Relaxed structures: Ti2FeCoNi2GaAl

In Ti2FeCoNi2GaAl, every Ti atom was replaced by Zr, Nb or Hf. Each began in the structure of Ti2FeCoNi2GaAl, and the atoms and the lattice relaxed within its symmetry.

Ti2FeCoNi2GaAl (Pmm2), spin-polarized, relaxed in r2SCAN (VASP):
{"group": "Pmm2", "cell": {"a": 4.129, "b": 4.133, "c": 5.849}, "sites": [["Al", "1a", 0, 0, 0.5008], ["Co", "1b", 0, 0.5, 0.2515], ["Fe", "1c", 0.5, 0, 0.7491], ["Ga", "1d", 0.5, 0.5, 0.9992], ["Ni", "1b", 0, 0.5, 0.7476], ["Ni", "1c", 0.5, 0, 0.2522], ["Ti", "1a", 0, 0, 0.9968], ["Ti", "1d", 0.5, 0.5, 0.5028]]}

Ti2FeCoNi2GaAl (Pmm2), spin-polarized, relaxed in PBEsol (VASP):
{"group": "Pmm2", "cell": {"a": 4.079, "b": 4.079, "c": 5.818}, "sites": [["Al", "1a", 0, 0, 0.4997], ["Co", "1b", 0, 0.5, 0.2521], ["Fe", "1c", 0.5, 0, 0.7492], ["Ga", "1d", 0.5, 0.5, 0.0002], ["Ni", "1b", 0, 0.5, 0.7484], ["Ni", "1c", 0.5, 0, 0.251], ["Ti", "1a", 0, 0, 0.9998], ["Ti", "1d", 0.5, 0.5, 0.4996]]}

Zr2FeCoNi2GaAl (Pmm2), spin-polarized, relaxed in PBEsol (VASP):
{"group": "Pmm2", "cell": {"a": 4.248, "b": 4.253, "c": 6.036}, "sites": [["Al", "1a", 0, 0, 0.4982], ["Co", "1c", 0.5, 0, 0.7473], ["Fe", "1b", 0, 0.5, 0.2506], ["Ga", "1d", 0.5, 0.5, 0.0024], ["Ni", "1b", 0, 0.5, 0.7488], ["Ni", "1c", 0.5, 0, 0.2523], ["Zr", "1a", 0, 0, 0.9983], ["Zr", "1d", 0.5, 0.5, 0.5021]]}

Nb2FeCoNi2GaAl (Pmm2), spin-polarized, relaxed in PBEsol (VASP):
{"group": "Pmm2", "cell": {"a": 4.162, "b": 4.174, "c": 5.914}, "sites": [["Al", "1a", 0, 0, 0.4994], ["Co", "1c", 0.5, 0, 0.7449], ["Fe", "1b", 0, 0.5, 0.2503], ["Ga", "1d", 0.5, 0.5, 0.0012], ["Nb", "1a", 0, 0, 0.9976], ["Nb", "1d", 0.5, 0.5, 0.5031], ["Ni", "1b", 0, 0.5, 0.75], ["Ni", "1c", 0.5, 0, 0.2535]]}

Hf2FeCoNi2GaAl (Pmm2), spin-polarized, relaxed in PBEsol (VASP):
{"group": "Pmm2", "cell": {"a": 4.218, "b": 4.22, "c": 6.001}, "sites": [["Al", "1a", 0, 0, 0.4984], ["Co", "1c", 0.5, 0, 0.748], ["Fe", "1b", 0, 0.5, 0.2507], ["Ga", "1d", 0.5, 0.5, 0.0019], ["Hf", "1a", 0, 0, 0.9984], ["Hf", "1d", 0.5, 0.5, 0.5019], ["Ni", "1b", 0, 0.5, 0.7489], ["Ni", "1c", 0.5, 0, 0.2518]]}

Hf2FeCoNi2GaAl (Pmm2), held on the lattice of Ti2FeCoNi2GaAl, spin-polarized, relaxed in r2SCAN (VASP):
{"group": "Pmm2", "cell": {"a": 4.129, "b": 4.133, "c": 5.849}, "sites": [["Al", "1a", 0, 0, 0.5024], ["Co", "1b", 0, 0.5, 0.2516], ["Fe", "1c", 0.5, 0, 0.7486], ["Ga", "1d", 0.5, 0.5, 0.9977], ["Hf", "1a", 0, 0, 0.9991], ["Hf", "1d", 0.5, 0.5, 0.5007], ["Ni", "1b", 0, 0.5, 0.7478], ["Ni", "1c", 0.5, 0, 0.2522]]}

Hf2FeCoNi2GaAl (Pmm2), held on the lattice of Ti2FeCoNi2GaAl, spin-polarized, relaxed in PBEsol (VASP):
{"group": "Pmm2", "cell": {"a": 4.079, "b": 4.079, "c": 5.818}, "sites": [["Al", "1a", 0, 0, 0.5009], ["Co", "1b", 0, 0.5, 0.2519], ["Fe", "1c", 0.5, 0, 0.7485], ["Ga", "1d", 0.5, 0.5, 0.9991], ["Hf", "1a", 0, 0, 0.0009], ["Hf", "1d", 0.5, 0.5, 0.4989], ["Ni", "1b", 0, 0.5, 0.7485], ["Ni", "1c", 0.5, 0, 0.2513]]}
